Relaxed structures: ZnS

Biaxial strain was applied to ZnS in the (0001) plane. Positive strain is tensile. The atoms and the rest of the lattice relaxed, so that the only stress is the imposed one.

ZnS (P63mc), -0.8% biaxial strain in the (0001) plane, relaxed in LDA (CP2K):
{"group": "P6_3mc", "cell": {"a": 3.72, "c": 12.355}, "sites": [["S", "2a", 0, 0, 0.1865], ["S", "2b", "1/3", "2/3", 0.4368], ["Zn", "2a", 0, 0, 0.0009], ["Zn", "2b", "1/3", "2/3", 0.2507]]}

ZnS (P63mc), +0.8% biaxial strain in the (0001) plane, relaxed in LDA (CP2K):
{"group": "P6_3mc", "cell": {"a": 3.78, "c": 12.227}, "sites": [["S", "2a", 0, 0, 0.1877], ["S", "2b", "1/3", "2/3", 0.4381], ["Zn", "2a", 0, 0, 0.4996], ["Zn", "2b", "1/3", "2/3", 0.2495]]}

ZnS (P63mc), +1.6% biaxial strain in the (0001) plane, relaxed in LDA (CP2K):
{"group": "P6_3mc", "cell": {"a": 3.81, "c": 12.165}, "sites": [["S", "2a", 0, 0, 0.1883], ["S", "2b", "1/3", "2/3", 0.4388], ["Zn", "2a", 0, 0, 0.499], ["Zn", "2b", "1/3", "2/3", 0.2489]]}

ZnS (P63mc), +1.6% biaxial strain in the (0001) plane, other dimensions held, relaxed in LDA (CP2K):
{"group": "P6_3mc", "cell": {"a": 3.81, "c": 12.291}, "sites": [["S", "2a", 0, 0, 0.1878], ["S", "2b", "1/3", "2/3", 0.4382], ["Zn", "2a", 0, 0, 0.4995], ["Zn", "2b", "1/3", "2/3", 0.2494]]}
